Relaxed structures: PbCdSn2Te4

In PbCdSn2Te4, every Te atom was replaced by S or Se. Each began in the structure of PbCdSn2Te4, and the atoms and the lattice relaxed within its symmetry.

PbCdSn2Te4 (P2/m), relaxed in PBEsol (VASP):
{"group": "P2/m", "cell": {"a": 7.631, "b": 4.439, "c": 7.682, "beta": 109.56}, "sites": [["Cd", "1f", 0, 0.5, 0.5], ["Pb", "1a", 0, 0, 0], ["Sn", "1e", 0.5, 0.5, 0], ["Sn", "1g", 0.5, 0, 0.5], ["Te", "2m", 0.2436, 0, 0.7378], ["Te", "2n", 0.2507, 0.5, 0.2602]]}

PbCdSn2Te4 (P2/m), relaxed in LDA (GPAW):
{"group": "P2/m", "cell": {"a": 7.536, "b": 4.386, "c": 7.591, "beta": 109.54}, "sites": [["Cd", "1f", 0, 0.5, 0.5], ["Pb", "1a", 0, 0, 0], ["Sn", "1e", 0.5, 0.5, 0], ["Sn", "1g", 0.5, 0, 0.5], ["Te", "2m", 0.2426, 0, 0.7371], ["Te", "2n", 0.2499, 0.5, 0.2606]]}

PbCdSn2Te4 (P2/m), relaxed in r2SCAN-L (VASP):
{"group": "P2/m", "cell": {"a": 7.76, "b": 4.5, "c": 7.799, "beta": 109.49}, "sites": [["Cd", "1f", 0, 0.5, 0.5], ["Pb", "1a", 0, 0, 0], ["Sn", "1e", 0.5, 0.5, 0], ["Sn", "1g", 0.5, 0, 0.5], ["Te", "2m", 0.2437, 0, 0.7381], ["Te", "2n", 0.2507, 0.5, 0.2601]]}

PbCdSn2Te4 (P2/m), relaxed in SCAN (GPAW):
{"group": "P2/m", "cell": {"a": 7.69, "b": 4.464, "c": 7.73, "beta": 109.48}, "sites": [["Cd", "1f", 0, 0.5, 0.5], ["Pb", "1a", 0, 0, 0], ["Sn", "1e", 0.5, 0.5, 0], ["Sn", "1g", 0.5, 0, 0.5], ["Te", "2m", 0.2431, 0, 0.7379], ["Te", "2n", 0.2499, 0.5, 0.2599]]}

PbCdSn2Te4 (P2/m), relaxed in HSE06 (VASP):
{"group": "P2/m", "cell": {"a": 7.714, "b": 4.484, "c": 7.766, "beta": 109.66}, "sites": [["Cd", "1f", 0, 0.5, 0.5], ["Pb", "1a", 0, 0, 0], ["Sn", "1e", 0.5, 0.5, 0], ["Sn", "1g", 0.5, 0, 0.5], ["Te", "2m", 0.2442, 0, 0.7388], ["Te", "2n", 0.2513, 0.5, 0.2596]]}

PbCdSn2S4 (P2/m), unstable to distortion according to a learned potential, relaxed in PBEsol (VASP):
{"group": "P2/m", "cell": {"a": 6.959, "b": 4.042, "c": 7.015, "beta": 109.53}, "sites": [["Cd", "1f", 0, 0.5, 0.5], ["Pb", "1a", 0, 0, 0], ["S", "2m", 0.2413, 0, 0.7351], ["S", "2n", 0.2506, 0.5, 0.2617], ["Sn", "1e", 0.5, 0.5, 0], ["Sn", "1g", 0.5, 0, 0.5]]}

PbCdSn2S4 (P2/m), unstable to distortion according to a learned potential, relaxed in SCAN (GPAW):
{"group": "P2/m", "cell": {"a": 7.029, "b": 4.073, "c": 7.078, "beta": 109.49}, "sites": [["Cd", "1f", 0, 0.5, 0.5], ["Pb", "1a", 0, 0, 0], ["S", "2m", 0.24, 0, 0.7342], ["S", "2n", 0.2497, 0.5, 0.2618], ["Sn", "1e", 0.5, 0.5, 0], ["Sn", "1g", 0.5, 0, 0.5]]}

PbCdSn2S4 (P2/m), unstable to distortion according to a learned potential, relaxed in HSE06 (VASP):
{"group": "P2/m", "cell": {"a": 7.065, "b": 4.114, "c": 7.071, "beta": 109.83}, "sites": [["Cd", "1e", 0.5, 0.5, 0], ["Pb", "1a", 0, 0, 0], ["S", "2m", 0.2645, 0, 0.7592], ["S", "2n", 0.2618, 0.5, 0.2501], ["Sn", "1f", 0, 0.5, 0.5], ["Sn", "1g", 0.5, 0, 0.5]]}

PbCdSn2Se4 (P2/m), relaxed in PBEsol (VASP):
{"group": "P2/m", "cell": {"a": 7.226, "b": 4.189, "c": 7.267, "beta": 109.52}, "sites": [["Cd", "1f", 0, 0.5, 0.5], ["Pb", "1a", 0, 0, 0], ["Se", "2m", 0.2415, 0, 0.7357], ["Se", "2n", 0.2503, 0.5, 0.2609], ["Sn", "1e", 0.5, 0.5, 0], ["Sn", "1g", 0.5, 0, 0.5]]}

PbCdSn2Se4 (P2/m), relaxed in LDA (GPAW):
{"group": "P2/m", "cell": {"a": 7.14, "b": 4.142, "c": 7.189, "beta": 109.52}, "sites": [["Cd", "1f", 0, 0.5, 0.5], ["Pb", "1a", 0, 0, 0], ["Se", "2m", 0.2404, 0, 0.7346], ["Se", "2n", 0.2497, 0.5, 0.2614], ["Sn", "1e", 0.5, 0.5, 0], ["Sn", "1g", 0.5, 0, 0.5]]}

PbCdSn2Se4 (P2/m), relaxed in r2SCAN-L (VASP):
{"group": "P2/m", "cell": {"a": 7.346, "b": 4.247, "c": 7.373, "beta": 109.47}, "sites": [["Cd", "1f", 0, 0.5, 0.5], ["Pb", "1a", 0, 0, 0], ["Se", "2m", 0.2411, 0, 0.7357], ["Se", "2n", 0.2498, 0.5, 0.2608], ["Sn", "1e", 0.5, 0.5, 0], ["Sn", "1g", 0.5, 0, 0.5]]}

PbCdSn2Se4 (P2/m), relaxed in HSE06 (VASP):
{"group": "P2/m", "cell": {"a": 7.301, "b": 4.23, "c": 7.338, "beta": 109.58}, "sites": [["Cd", "1f", 0, 0.5, 0.5], ["Pb", "1a", 0, 0, 0], ["Se", "2m", 0.2419, 0, 0.7366], ["Se", "2n", 0.2506, 0.5, 0.2603], ["Sn", "1e", 0.5, 0.5, 0], ["Sn", "1g", 0.5, 0, 0.5]]}
